Relaxed structures: TaTe4

In TaTe4, one Ta atom in 6 was replaced by Mg or Pd. All runs used one cell of 30 atoms, in which the atoms and the lattice relaxed.

Mg substituting for Ta in TaTe4 (C2/c), 1 in 6, relaxed in r2SCAN (VASP):
{"group": "C2", "cell": {"a": 16.934, "b": 9.362, "c": 11.788, "beta": 93.68}, "sites": [["Mg", "2a", 0, 0.9155, 0], ["Ta", "2b", 0, 0.4126, 0.5], ["Ta", "4c", 0.1544, 0.4164, 0.3417], ["Ta", "4c", 0.1856, 0.92, 0.8128], ["Te", "4c", 0.0017, 0.5071, 0.7335], ["Te", "4c", 0.0199, 0.8207, 0.7602], ["Te", "4c", 0.0476, 0.1799, 0.3591], ["Te", "4c", 0.0604, 0.1348, 0.8439], ["Te", "4c", 0.1103, 0.6478, 0.4796], ["Te", "4c", 0.1228, 0.7003, 0.9712], ["Te", "4c", 0.1598, 0.324, 0.5724], ["Te", "4c", 0.1633, 0.0129, 0.0533], ["Te", "4c", 0.1649, 0.3257, 0.101], ["Te", "4c", 0.1821, 0.0085, 0.5855], ["Te", "4c", 0.21, 0.6524, 0.1949], ["Te", "4c", 0.2289, 0.6853, 0.6826]]}

Mg substituting for Ta in TaTe4 (C2/c), 1 in 6, relaxed in PBEsol (GPAW):
{"group": "C2", "cell": {"a": 16.585, "b": 9.169, "c": 11.526, "beta": 93.55}, "sites": [["Mg", "2a", 0, 0.9139, 0], ["Ta", "2b", 0, 0.4125, 0.5], ["Ta", "4c", 0.1548, 0.4169, 0.3407], ["Ta", "4c", 0.1853, 0.9199, 0.8127], ["Te", "4c", 0.0038, 0.504, 0.7371], ["Te", "4c", 0.0184, 0.8208, 0.7552], ["Te", "4c", 0.0481, 0.1756, 0.3594], ["Te", "4c", 0.0615, 0.1396, 0.846], ["Te", "4c", 0.1092, 0.6533, 0.4791], ["Te", "4c", 0.1229, 0.6951, 0.9685], ["Te", "4c", 0.1608, 0.3254, 0.5755], ["Te", "4c", 0.1631, 0.329, 0.0974], ["Te", "4c", 0.1657, 0.0129, 0.0566], ["Te", "4c", 0.1816, 0.0073, 0.5814], ["Te", "4c", 0.2097, 0.657, 0.1962], ["Te", "4c", 0.23, 0.68, 0.683]]}

Pd substituting for Ta in TaTe4 (C2/c), 1 in 6, relaxed in r2SCAN (VASP):
{"group": "C2", "cell": {"a": 16.675, "b": 9.491, "c": 12.089, "beta": 91.23}, "sites": [["Pd", "2a", 0, 0.0307, 0], ["Ta", "2b", 0, 0.3836, 0.5], ["Ta", "4c", 0.1584, 0.395, 0.3363], ["Ta", "4c", 0.1811, 0.9261, 0.8216], ["Te", "4c", 0.0023, 0.5075, 0.2843], ["Te", "4c", 0.017, 0.8419, 0.8368], ["Te", "4c", 0.0518, 0.1592, 0.3515], ["Te", "4c", 0.0638, 0.1819, 0.8306], ["Te", "4c", 0.1013, 0.6272, 0.4548], ["Te", "4c", 0.1287, 0.6859, 0.9601], ["Te", "4c", 0.1576, 0.0296, 0.0524], ["Te", "4c", 0.1589, 0.2946, 0.5613], ["Te", "4c", 0.1658, 0.3401, 0.0975], ["Te", "4c", 0.1758, 0.9755, 0.5911], ["Te", "4c", 0.2068, 0.6374, 0.1985], ["Te", "4c", 0.2125, 0.691, 0.6832]]}

Pd substituting for Ta in TaTe4 (C2/c), 1 in 6, relaxed in PBEsol (GPAW):
{"group": "C2", "cell": {"a": 16.249, "b": 9.189, "c": 11.681, "beta": 91.73}, "sites": [["Pd", "2a", 0, 0.0265, 0], ["Ta", "2b", 0, 0.3912, 0.5], ["Ta", "4c", 0.1596, 0.4006, 0.3372], ["Ta", "4c", 0.1801, 0.9226, 0.8183], ["Te", "4c", 0.0008, 0.5073, 0.2747], ["Te", "4c", 0.0125, 0.8388, 0.8255], ["Te", "4c", 0.0521, 0.1579, 0.3542], ["Te", "4c", 0.0659, 0.1812, 0.8319], ["Te", "4c", 0.1063, 0.6379, 0.4668], ["Te", "4c", 0.1278, 0.6757, 0.9672], ["Te", "4c", 0.1604, 0.0172, 0.0541], ["Te", "4c", 0.1621, 0.3044, 0.5702], ["Te", "4c", 0.1655, 0.3346, 0.0933], ["Te", "4c", 0.174, 0.9873, 0.5848], ["Te", "4c", 0.2092, 0.6492, 0.1999], ["Te", "4c", 0.2162, 0.6763, 0.6864]]}
